Relaxed structures: Zr2SSe2Te

In Zr2SSe2Te, a fraction x of the Zr atoms was replaced by Hf. Every composition used one cell of 12 atoms with 4 of these sites, and the atoms and the lattice relaxed.

Zr2SSe2Te (Pm), relaxed in vdW-DF3-opt2 (Quantum ESPRESSO):
{"group": "Pm", "cell": {"a": 6.351, "b": 3.764, "c": 6.534, "beta": 90.64}, "sites": [["S", "1a", 0.2201, 0, 0.3359], ["Se", "1a", 0.753, 0, 0.9965], ["Se", "1b", 0.7414, 0.5, 0.4971], ["Te", "1b", 0.2922, 0.5, 0.8359], ["Zr", "1a", 0.991, 0, 0.6599], ["Zr", "1b", 0.0023, 0.5, 0.1747]]}

HfZr3S2Se4Te2 (Cm), relaxed in rVV10 (our DFT code):
{"group": "Cm", "cell": {"a": 12.819, "b": 7.656, "c": 9.145, "beta": 133.57}, "sites": [["Hf", "2a", 0.1667, 0, 0.3425], ["S", "2a", 0.4381, 0, 0.6597], ["S", "2a", 0.4403, 0.5, 0.6633], ["Se", "2a", 0.3795, 0, 0.0041], ["Se", "2a", 0.381, 0.5, 0.0059], ["Se", "4b", 0.1231, 0.2479, 0.5024], ["Te", "4b", 0.2269, 0.2492, 0.1642], ["Zr", "2a", 0.1647, 0.5, 0.339], ["Zr", "4b", 0.4149, 0.2508, 0.8262]]}

HfZr3S2Se4Te2 (Cm), relaxed in HSE06+D3(BJ) (our DFT code):
{"group": "Cm", "cell": {"a": 12.252, "b": 7.476, "c": 8.827, "beta": 133.0}, "sites": [["Hf", "2a", 0.166, 0, 0.3415], ["S", "2a", 0.4435, 0, 0.6598], ["S", "2a", 0.4452, 0.5, 0.6627], ["Se", "2a", 0.3749, 0, 0.0027], ["Se", "2a", 0.376, 0.5, 0.0039], ["Se", "4b", 0.1196, 0.2484, 0.5041], ["Te", "4b", 0.2301, 0.2495, 0.1647], ["Zr", "2a", 0.1647, 0.5, 0.3391], ["Zr", "4b", 0.4151, 0.2505, 0.8263]]}

HfZrSSe2Te (P1), relaxed in rVV10 (our DFT code):
12
Lattice="0.0949 3.8186 6.4139 -0.0937 3.8204 -6.4151 -6.6161 -3.8206 0.0016" pbc="T T T"
Se -6.608 0.008 -1.558
Se -3.318 1.892 -1.642
Hf -4.353 0.004 -0.058
Zr -4.378 3.818 -0.061
Zr -1.146 1.916 0.026
Hf -1.159 5.723 0.018
S -2.22 -0.021 1.384
S -2.196 3.842 1.389
Te -5.503 -1.906 1.861
Te -5.505 1.9 1.851
Se -6.526 -0.009 4.848
Se -3.203 1.922 4.775

HfZrSSe2Te (P1), relaxed in vdW-DF3-opt2 (Quantum ESPRESSO):
12
Lattice="0.0857 3.7502 6.366 -0.0839 3.7504 -6.3662 -6.5055 -3.7518 0.0092" pbc="T T T"
Se -3.265 1.856 -1.632
Se -6.496 0.009 -1.548
Hf -4.282 0.003 -0.049
Zr -1.128 1.88 0.021
Zr -4.303 3.749 -0.05
Hf -1.139 5.621 0.01
S -2.181 -0.024 1.39
S -2.154 3.775 1.396
Te -5.416 1.863 1.85
Te -5.41 -1.871 1.861
Se -3.159 1.89 4.738
Se -6.426 -0.011 4.808

HfZrSSe2Te (P1), relaxed in HSE06+D3(BJ) (our DFT code):
12
Lattice="0.0939 3.7325 6.1343 -0.0935 3.7338 -6.1351 -6.4507 -3.7335 -0.0005" pbc="T T T"
Se -3.226 1.853 -1.622
Se -6.454 0.006 -1.542
Hf -4.251 0.002 -0.058
Zr -4.267 3.733 -0.06
Zr -1.118 1.871 0.025
Hf -1.126 5.597 0.019
S -2.166 -0.016 1.388
S -2.147 3.75 1.392
Te -5.362 -1.865 1.812
Te -5.362 1.86 1.806
Se -3.116 1.876 4.513
Se -6.37 -0.006 4.588

Hf3ZrS2Se4Te2 (Cm), relaxed in rVV10 (our DFT code):
{"group": "Cm", "cell": {"a": 12.841, "b": 7.638, "c": 9.134, "beta": 133.72}, "sites": [["Hf", "2a", 0.1641, 0, 0.8254], ["Hf", "4b", 0.4161, 0.2495, 0.3409], ["S", "4b", 0.1883, 0.2472, 0.6612], ["Se", "2a", 0.373, 0, 0.5007], ["Se", "2a", 0.3747, 0.5, 0.5037], ["Se", "4b", 0.1308, 0.2489, 0.0048], ["Te", "2a", 0.4756, 0, 0.164], ["Te", "2a", 0.4764, 0.5, 0.1642], ["Zr", "2a", 0.1659, 0.5, 0.8281]]}

Hf3ZrS2Se4Te2 (Cm), relaxed in HSE06+D3(BJ) (our DFT code):
{"group": "Cm", "cell": {"a": 12.295, "b": 7.466, "c": 8.831, "beta": 133.16}, "sites": [["Hf", "2a", 0.1645, 0, 0.8259], ["Hf", "4b", 0.4156, 0.2498, 0.3405], ["S", "4b", 0.1933, 0.2478, 0.661], ["Se", "2a", 0.3699, 0, 0.5028], ["Se", "2a", 0.3712, 0.5, 0.5052], ["Se", "4b", 0.1262, 0.2492, 0.0033], ["Te", "2a", 0.479, 0, 0.1646], ["Te", "2a", 0.4795, 0.5, 0.1646], ["Zr", "2a", 0.1657, 0.5, 0.8275]]}

Hf2SSe2Te (Pm), relaxed in vdW-DF3-opt2 (Quantum ESPRESSO):
{"group": "Pm", "cell": {"a": 6.38, "b": 3.737, "c": 6.477, "beta": 90.71}, "sites": [["Hf", "1a", 0.9918, 0, 0.6598], ["Hf", "1b", 0.0019, 0.5, 0.1742], ["S", "1a", 0.2166, 0, 0.3364], ["Se", "1a", 0.7562, 0, 0.9966], ["Se", "1b", 0.7452, 0.5, 0.497], ["Te", "1b", 0.2883, 0.5, 0.836]]}

Hf2SSe2Te (Pm), relaxed in HSE06+D3(BJ) (our DFT code):
{"group": "Pm", "cell": {"a": 6.158, "b": 3.728, "c": 6.438, "beta": 90.88}, "sites": [["Hf", "1a", 0.0033, 0, 0.1738], ["Hf", "1b", 0.991, 0.5, 0.6601], ["S", "1b", 0.2248, 0.5, 0.3377], ["Se", "1a", 0.7377, 0, 0.4952], ["Se", "1b", 0.7499, 0.5, 0.9977], ["Te", "1a", 0.2933, 0, 0.8355]]}
